Relaxed structures: TaNbO5

In TaNbO5, one Ta atom in 4 was replaced by V, Zr or Hf. All runs used one cell of 28 atoms, in which the atoms and the lattice relaxed.

TaNbO5 (P2/m), relaxed in r2SCAN:
{"group": "P2/m", "cell": {"a": 3.835, "b": 7.715, "c": 6.795, "beta": 106.06}, "sites": [["Nb", "2m", 0.3556, 0, 0.2093], ["O", "1g", 0.5, 0, 0.5], ["O", "1h", 0.5, 0.5, 0.5], ["O", "2m", 0.1862, 0, 0.869], ["O", "2n", 0.187, 0.5, 0.8704], ["O", "4o", 0.3442, 0.2499, 0.2005], ["Ta", "2n", 0.3537, 0.5, 0.2089]]}

V substituting for Ta in TaNbO5 (P2/m), 1 in 4, relaxed in r2SCAN:
28
Lattice="-1.9121 0 -6.4909 7.6644 0 -0.1236 0 -7.5896 0" pbc="T T T"
O 0.931 -3.795 -5.836
O 4.732 -3.795 -5.661
O 1.023 0 -5.673
O 4.885 0 -5.673
Ta -1.05 -3.795 -5.363
O 2.828 -5.711 -5.342
Ta 2.825 -3.795 -5.282
O 2.828 -1.879 -5.342
Nb -0.818 0 -5.076
Nb 3.029 0 -5.12
O -0.876 -5.667 -5.011
O -0.876 -1.923 -5.011
O 2.747 -3.795 -3.38
O 6.563 -3.795 -3.285
O 3.13 0 -3.275
O -0.738 0 -3.161
V 6.568 -3.795 -1.645
Ta 2.819 -3.795 -1.481
O 2.711 -5.714 -1.436
O 6.682 -5.604 -1.382
O 6.682 -1.985 -1.382
O 2.711 -1.876 -1.436
Nb 6.795 0 -1.419
Nb 2.975 0 -1.332
O 4.75 -3.795 -1.054
O 0.849 -3.795 -0.861
O 4.848 0 -0.922
O 0.978 0 -0.761

V substituting for Ta in TaNbO5 (P2/m), 1 in 4, relaxed in PBEsol:
28
Lattice="-1.9145 0 -6.4662 7.6611 0 -0.1192 0 -7.5865 0" pbc="T T T"
O 0.919 -3.793 -5.809
O 4.726 -3.793 -5.651
O 1.023 0 -5.647
O 4.883 0 -5.65
O 2.815 -5.71 -5.322
Ta -1.049 -3.793 -5.331
Ta 2.822 -3.793 -5.278
O 2.815 -1.876 -5.322
Nb -0.818 0 -5.06
Nb 3.028 0 -5.102
O -0.884 -5.667 -4.983
O -0.884 -1.92 -4.983
O 2.748 -3.793 -3.371
O 6.556 -3.793 -3.273
O 3.138 0 -3.26
O -0.732 0 -3.146
V 6.569 -3.793 -1.625
Ta 2.81 -3.793 -1.476
O 2.706 -5.714 -1.433
O 6.681 -5.603 -1.371
O 6.681 -1.984 -1.371
O 2.706 -1.872 -1.433
Nb 6.793 0 -1.402
Nb 2.975 0 -1.319
O 4.744 -3.793 -1.045
O 0.847 -3.793 -0.863
O 4.851 0 -0.914
O 0.984 0 -0.756

Zr substituting for Ta in TaNbO5 (P2/m), 1 in 4, relaxed in r2SCAN:
28
Lattice="-2.0793 0 -6.5819 7.7327 0 0.0515 0 -7.7218 0" pbc="T T T"
O 4.735 -3.861 -5.662
O 4.622 0 -5.724
O 0.89 -3.861 -5.623
O 0.774 0 -5.631
O -1.081 -5.809 -5.305
O -1.081 -1.913 -5.305
O 2.805 -5.802 -5.199
Ta -1.057 -3.861 -5.22
Ta 2.821 -3.861 -5.163
O 2.805 -1.92 -5.199
Nb -1.252 0 -5.169
Nb 2.624 0 -5.145
O 6.587 -3.861 -3.331
O 6.299 0 -3.264
O 2.911 -3.861 -3.243
O 2.627 0 -3.238
O 7.002 -5.885 -1.46
O 7.002 -1.837 -1.46
O 2.98 -5.806 -1.274
Ta 2.975 -3.861 -1.346
Zr 6.831 -3.861 -1.338
O 2.98 -1.916 -1.274
Nb 2.775 0 -1.347
Nb 6.623 0 -1.311
O 1.111 -3.861 -0.808
O 0.953 0 -0.813
O 4.773 0 -0.783
O 4.846 -3.861 -0.736

Zr substituting for Ta in TaNbO5 (P2/m), 1 in 4, relaxed in PBEsol:
28
Lattice="-2.0725 0 -6.5597 7.7277 0 0.045 0 -7.7154 0" pbc="T T T"
O 4.624 0 -5.709
O 0.892 -3.858 -5.615
O 4.735 -3.858 -5.645
O 0.777 0 -5.623
O -1.071 -5.806 -5.286
O -1.071 -1.909 -5.286
O 2.809 -5.799 -5.182
Ta -1.056 -3.858 -5.208
Ta 2.821 -3.858 -5.152
O 2.809 -1.916 -5.182
Nb -1.238 0 -5.157
Nb 2.634 0 -5.136
O 6.588 -3.858 -3.323
O 6.317 0 -3.258
O 2.906 -3.858 -3.234
O 2.637 0 -3.229
O 6.992 -5.877 -1.468
O 6.992 -1.839 -1.468
O 2.976 -5.802 -1.27
Ta 2.968 -3.858 -1.336
Zr 6.821 -3.858 -1.335
O 2.976 -1.914 -1.27
Nb 2.777 0 -1.337
Nb 6.626 0 -1.308
O 1.1 -3.858 -0.808
O 0.946 0 -0.813
O 4.77 0 -0.785
O 4.844 -3.858 -0.738

Hf substituting for Ta in TaNbO5 (P2/m), 1 in 4, relaxed in r2SCAN:
28
Lattice="-2.0569 0 -6.5697 7.7275 0 0.0269 0 -7.7223 0" pbc="T T T"
O 4.761 -3.861 -5.674
O 4.636 0 -5.725
O 0.916 -3.861 -5.638
O 0.79 0 -5.645
O -1.057 -5.809 -5.294
O -1.057 -1.914 -5.294
O 2.822 -5.802 -5.208
Ta -1.02 -3.861 -5.2
Ta 2.849 -3.861 -5.171
O 2.822 -1.92 -5.208
Nb -1.231 0 -5.17
Nb 2.643 0 -5.153
O 2.93 -3.861 -3.255
O 6.664 -3.861 -3.336
O 6.328 0 -3.285
O 2.627 0 -3.25
O 6.962 -5.876 -1.44
Ta 2.973 -3.861 -1.356
O 6.962 -1.847 -1.44
Nb 2.764 0 -1.357
O 2.97 -5.806 -1.289
Hf 6.831 -3.861 -1.34
O 2.97 -1.917 -1.289
Nb 6.607 0 -1.34
O 1.105 -3.861 -0.82
O 4.852 -3.861 -0.764
O 0.94 0 -0.827
O 4.761 0 -0.805

Hf substituting for Ta in TaNbO5 (P2/m), 1 in 4, relaxed in PBEsol:
28
Lattice="-2.0525 0 -6.546 7.7249 0 0.0225 0 -7.7167 0" pbc="T T T"
O 4.762 -3.858 -5.653
O 4.637 0 -5.708
O 0.918 -3.858 -5.625
O 0.791 0 -5.629
O -1.047 -5.806 -5.277
O -1.047 -1.911 -5.277
O 2.829 -5.8 -5.191
Ta -1.021 -3.858 -5.19
Ta 2.848 -3.858 -5.159
O 2.829 -1.917 -5.191
Nb -1.225 0 -5.156
Nb 2.647 0 -5.142
O 6.66 -3.858 -3.327
O 6.335 0 -3.276
O 2.923 -3.858 -3.244
O 2.63 0 -3.239
O 6.961 -5.871 -1.445
O 6.961 -1.846 -1.445
O 2.969 -5.803 -1.282
Ta 2.968 -3.858 -1.345
Hf 6.824 -3.858 -1.336
O 2.969 -1.914 -1.282
Nb 2.765 0 -1.346
Nb 6.61 0 -1.331
O 1.097 -3.858 -0.818
O 4.851 -3.858 -0.764
O 0.935 0 -0.823
O 4.758 0 -0.804
